Relaxed structures: SnGe3

Films of SnGe3 with (100) faces were cut to different thicknesses. Hydrogen caps every broken bond. Indices refer to the conventional cell of the ordered crystal (Pmn21). On the hexagonal axes of the simpler crystal in which Ge and Sn aren't told apart, (100) is of the type {11-20}. The in-plane lattice was held at the bulk's, and all atoms relaxed.

SnGe3 (Pmn21), relaxed in PBE (GPAW):
{"group": "Pmn2_1", "cell": {"a": 4.214, "b": 6.956, "c": 7.313}, "sites": [["Ge", "2a", 0, 0.2066, 0.8341], ["Ge", "2a", 0, 0.3194, 0.1574], ["Ge", "2a", 0, 0.68, 0.1752], ["Sn", "2a", 0, 0.8195, 0.8332]]}

The (100) surface of SnGe3 (Pmn21), 4.2 Å film, hydrogen-capped, relaxed in PBE (GPAW):
16
Lattice="6.9561 0 0 0 7.3126 0 0 0 17.8881" pbc="T T F"
H 5.218 5.632 6.411
H 5.166 1.621 6.671
H 1.707 1.852 6.659
H 1.965 5.59 6.715
Ge 4.715 2.415 7.944
Sn 5.725 4.857 7.877
Ge 2.244 2.529 7.967
Ge 1.418 4.847 7.982
Ge 5.538 1.19 9.906
Ge 2.241 6.071 9.944
Ge 4.712 6.185 9.921
Sn 1.231 1.201 10.011
H 4.991 1.933 11.173
H 1.79 5.278 11.217
H 5.249 5.508 11.229
H 1.738 1.975 11.477

The (100) surface of SnGe3 (Pmn21), 6.3 Å film, hydrogen-capped, relaxed in PBE (GPAW):
20
Lattice="6.9561 0 0 0 7.3126 0 0 0 19.9944" pbc="T T F"
H 5.186 5.636 6.418
H 1.721 1.861 6.578
H 5.187 1.613 6.736
H 1.941 5.602 6.738
Ge 2.209 2.504 7.923
Sn 5.689 4.88 7.897
Ge 4.688 2.422 7.985
Ge 1.391 4.831 7.99
Sn 1.211 1.184 9.997
Ge 5.486 1.227 9.997
Ge 2.201 6.02 9.997
Ge 4.701 6.18 9.997
Ge 4.688 2.422 12.01
Ge 1.391 4.831 12.005
Ge 2.209 2.504 12.071
Sn 5.689 4.88 12.098
H 5.187 1.613 13.258
H 1.941 5.602 13.256
H 1.721 1.861 13.416
H 5.186 5.636 13.577

The (100) surface of SnGe3 (Pmn21), 8.4 Å film, hydrogen-capped, relaxed in PBE (GPAW):
24
Lattice="6.9561 0 0 0 7.3126 0 0 0 22.1007" pbc="T T F"
H 5.237 5.598 6.37
H 1.756 1.89 6.569
H 5.216 1.582 6.764
H 1.987 5.632 6.78
Ge 2.246 2.519 7.921
Sn 5.724 4.87 7.87
Ge 4.723 2.414 8.001
Ge 1.423 4.844 8.016
Sn 1.25 1.21 10.003
Ge 5.518 1.214 10.02
Ge 2.231 6.033 10.032
Ge 4.736 6.162 9.974
Ge 4.725 2.376 12.069
Ge 2.22 2.506 12.127
Ge 1.438 4.87 12.081
Sn 5.706 4.867 12.098
Ge 5.533 1.188 14.085
Ge 2.233 6.07 14.1
Sn 1.232 1.214 14.23
Ge 4.71 6.175 14.18
H 4.969 1.976 15.321
H 1.74 5.239 15.337
H 5.201 5.546 15.531
H 1.719 1.941 15.73
